Relaxed structures: ZrTiSiGe

A uniaxial stress strained ZrTiSiGe along [001]. Positive strain is tensile. Indices refer to the conventional cell of the ordered crystal (Pmmm). The atoms and the rest of the lattice relaxed, so that the only stress is the imposed one.

ZrTiSiGe (Pmmm), unstable to distortion according to a learned potential, relaxed in r2SCAN (VASP):
{"group": "Pmmm", "cell": {"a": 3.792, "b": 3.803, "c": 4.749}, "sites": [["Ge", "1b", 0.5, 0, 0], ["Si", "1h", 0.5, 0.5, 0.5], ["Ti", "1e", 0, 0.5, 0], ["Zr", "1c", 0, 0, 0.5]]}

ZrTiSiGe (Pmmm), unstable to distortion according to a learned potential, relaxed in PBE (VASP):
{"group": "Pmmm", "cell": {"a": 3.813, "b": 3.832, "c": 4.714}, "sites": [["Ge", "1g", 0, 0.5, 0.5], ["Si", "1f", 0.5, 0.5, 0], ["Ti", "1d", 0.5, 0, 0.5], ["Zr", "1a", 0, 0, 0]]}

ZrTiSiGe (Pmmm), +1% uniaxial strain along [001], relaxed in r2SCAN (VASP):
{"group": "Pmmm", "cell": {"a": 3.777, "b": 3.802, "c": 4.794}, "sites": [["Ge", "1b", 0.5, 0, 0], ["Si", "1h", 0.5, 0.5, 0.5], ["Ti", "1e", 0, 0.5, 0], ["Zr", "1c", 0, 0, 0.5]]}

ZrTiSiGe (Pmmm), +1% uniaxial strain along [001], relaxed in PBE (VASP):
{"group": "Pmmm", "cell": {"a": 3.81, "b": 3.818, "c": 4.761}, "sites": [["Ge", "1g", 0, 0.5, 0.5], ["Si", "1f", 0.5, 0.5, 0], ["Ti", "1d", 0.5, 0, 0.5], ["Zr", "1a", 0, 0, 0]]}

ZrTiSiGe (Pmmm), +2% uniaxial strain along [001], relaxed in r2SCAN (VASP):
{"group": "Pmmm", "cell": {"a": 3.761, "b": 3.802, "c": 4.842}, "sites": [["Ge", "1b", 0.5, 0, 0], ["Si", "1h", 0.5, 0.5, 0.5], ["Ti", "1e", 0, 0.5, 0], ["Zr", "1c", 0, 0, 0.5]]}

ZrTiSiGe (Pmmm), +2% uniaxial strain along [001], relaxed in PBE (VASP):
{"group": "Pmmm", "cell": {"a": 3.802, "b": 3.808, "c": 4.808}, "sites": [["Ge", "1b", 0.5, 0, 0], ["Si", "1h", 0.5, 0.5, 0.5], ["Ti", "1e", 0, 0.5, 0], ["Zr", "1c", 0, 0, 0.5]]}

ZrTiSiGe (Pmmm), +3% uniaxial strain along [001], relaxed in r2SCAN (VASP):
{"group": "Pmmm", "cell": {"a": 3.745, "b": 3.804, "c": 4.889}, "sites": [["Ge", "1b", 0.5, 0, 0], ["Si", "1h", 0.5, 0.5, 0.5], ["Ti", "1e", 0, 0.5, 0], ["Zr", "1c", 0, 0, 0.5]]}

ZrTiSiGe (Pmmm), +3% uniaxial strain along [001], relaxed in PBE (VASP):
{"group": "Pmmm", "cell": {"a": 3.786, "b": 3.808, "c": 4.855}, "sites": [["Ge", "1b", 0.5, 0, 0], ["Si", "1h", 0.5, 0.5, 0.5], ["Ti", "1e", 0, 0.5, 0], ["Zr", "1c", 0, 0, 0.5]]}

ZrTiSiGe (Pmmm), +3% uniaxial strain along [001], other dimensions held, relaxed in r2SCAN (VASP):
{"group": "Pmmm", "cell": {"a": 3.792, "b": 3.802, "c": 4.889}, "sites": [["Ge", "1b", 0.5, 0, 0], ["Si", "1h", 0.5, 0.5, 0.5], ["Ti", "1e", 0, 0.5, 0], ["Zr", "1c", 0, 0, 0.5]]}

ZrTiSiGe (Pmmm), +3% uniaxial strain along [001], other dimensions held, relaxed in PBE (VASP):
{"group": "Pmmm", "cell": {"a": 3.813, "b": 3.832, "c": 4.855}, "sites": [["Ge", "1g", 0, 0.5, 0.5], ["Si", "1f", 0.5, 0.5, 0], ["Ti", "1d", 0.5, 0, 0.5], ["Zr", "1a", 0, 0, 0]]}
